Relaxed structures: GaAl2N3

Biaxial strain was applied to GaAl2N3 in the (001) plane. Positive strain is tensile. The atoms and the rest of the lattice relaxed, so that the only stress is the imposed one.

GaAl2N3 (I-4m2), relaxed in LDA (Quantum ESPRESSO):
{"group": "I-4m2", "cell": {"a": 3.105, "c": 13.12}, "sites": [["Al", "4e", 0, 0, 0.3317], ["Ga", "2a", 0, 0, 0], ["N", "2d", 0, 0.5, 0.75], ["N", "4f", 0, 0.5, 0.0874]]}

GaAl2N3 (I-4m2), -1% biaxial strain in the (001) plane, relaxed in PBEsol (VASP):
{"group": "I-4m2", "cell": {"a": 3.096, "c": 13.359}, "sites": [["Al", "4e", 0, 0, 0.3318], ["Ga", "2a", 0, 0, 0], ["N", "2d", 0, 0.5, 0.75], ["N", "4f", 0, 0.5, 0.0873]]}

GaAl2N3 (I-4m2), -1% biaxial strain in the (001) plane, relaxed in LDA (SIESTA):
{"group": "I-4m2", "cell": {"a": 3.073, "c": 13.259}, "sites": [["Al", "4e", 0, 0, 0.3316], ["Ga", "2a", 0, 0, 0], ["N", "2d", 0, 0.5, 0.75], ["N", "4f", 0, 0.5, 0.0876]]}

GaAl2N3 (I-4m2), -2% biaxial strain in the (001) plane, relaxed in PBEsol (VASP):
{"group": "I-4m2", "cell": {"a": 3.065, "c": 13.498}, "sites": [["Al", "4e", 0, 0, 0.3318], ["Ga", "2a", 0, 0, 0], ["N", "2d", 0, 0.5, 0.75], ["N", "4f", 0, 0.5, 0.0872]]}

GaAl2N3 (I-4m2), -2% biaxial strain in the (001) plane, relaxed in LDA (SIESTA):
{"group": "I-4m2", "cell": {"a": 3.042, "c": 13.396}, "sites": [["Al", "4e", 0, 0, 0.3317], ["Ga", "2a", 0, 0, 0], ["N", "2d", 0, 0.5, 0.75], ["N", "4f", 0, 0.5, 0.0875]]}

GaAl2N3 (I-4m2), -3% biaxial strain in the (001) plane, relaxed in PBEsol (VASP):
{"group": "I-4m2", "cell": {"a": 3.034, "c": 13.632}, "sites": [["Al", "4e", 0, 0, 0.3319], ["Ga", "2a", 0, 0, 0], ["N", "2d", 0, 0.5, 0.75], ["N", "4f", 0, 0.5, 0.0871]]}

GaAl2N3 (I-4m2), -3% biaxial strain in the (001) plane, relaxed in LDA (Quantum ESPRESSO):
{"group": "I-4m2", "cell": {"a": 3.012, "c": 13.54}, "sites": [["Al", "4e", 0, 0, 0.3319], ["Ga", "2a", 0, 0, 0], ["N", "2d", 0, 0.5, 0.75], ["N", "4f", 0, 0.5, 0.0871]]}

GaAl2N3 (I-4m2), -3% biaxial strain in the (001) plane, other dimensions held, relaxed in PBEsol (VASP):
{"group": "I-4m2", "cell": {"a": 3.034, "c": 13.214}, "sites": [["Al", "4e", 0, 0, 0.3317], ["Ga", "2a", 0, 0, 0], ["N", "2d", 0, 0.5, 0.75], ["N", "4f", 0, 0.5, 0.0873]]}

GaAl2N3 (I-4m2), -3% biaxial strain in the (001) plane, other dimensions held, relaxed in LDA (SIESTA):
{"group": "I-4m2", "cell": {"a": 3.011, "c": 13.117}, "sites": [["Al", "4e", 0, 0, 0.3316], ["Ga", "2a", 0, 0, 0], ["N", "2d", 0, 0.5, 0.75], ["N", "4f", 0, 0.5, 0.0877]]}
